Crystal record: CuAgSnS2Se (P21)

CuAgSnS2Se was derived from Ag2SnS2Se (Cmc21) by replacing 50% of the Ag by Cu in an ordered pattern.

We optimised the atoms and lattice with plane-wave r2SCAN in VASP, keeping the symmetry. We then ran the hybrid HSE06 (VASP) on the result. For comparison we relaxed it with PBEsol (VASP).

Computing times, on virtual CPUs of a shared AMD EPYC server
Method | k-points | One run
r2SCAN (VASP) | 5×5×4 | not given
r2SCAN (GPAW) | 5×5×4 | 4.4 min on 8 CPUs
PBEsol (VASP) | 5×5×4 | not given
revTPSS (VASP) | 5×5×4 | not given
TM (VASP) | 5×5×4 | not given
PBE0 (VASP) | 3×3×2 | not given
HSE06 (VASP) | 3×3×2 | not given
One run is the wall time to compute the 12-atom cell from scratch, at fixed geometry with those k-points, plus any analysis of its bands, orbitals and charges, which differs between methods.

The formation energy's elemental references include the S8 molecule.

{"space_group": "P21 (No. 4)", "abc_angstrom": [6.91, 6.635, 6.971], "angles": [90, 119.59, 90], "sites": [["S", "2a", 0.6469, 0.3446, 0.0099], ["S", "2a", 0.3227, 0.3761, 0.301], ["Se", "2a", 0.0233, 0.3609, 0.6882], ["Cu", "2a", 0.356, 0.5021, 0.0135], ["Ag", "2a", 0.3625, 0.993, 0.3309], ["Sn", "2a", 0.0078, 0.9646, 0.6883]]}

Cu has 3 S at 2.28 to 2.29 and 1 Se at 2.48 Å; Ag has 3 S at 2.53 to 2.55 and 1 Se at 2.75 Å; Sn has 2 S at 2.39 to 2.41 and 2 Se at 2.62 to 2.63 Å.

At 0 K, the machine-learned potential PET-OMAD-S finds no imaginary vibration at the zone centre.

Property | r2SCAN | HSE06 | PBEsol
Band gap (eV) | 0.11 | 0.80 | 0.00
Formation energy (eV/atom) | −0.354 | n/a | −0.275
Volume per atom (Å³) | 23.16 | n/a | 22.50

The r2SCAN gap is so narrow that the bands may be crossed or inverted. PBE0 typically makes a semiconductor's gap 0.5 eV too wide. The hybrid PBE0 in the program VASP disagrees on the band gap, giving 1.38 eV.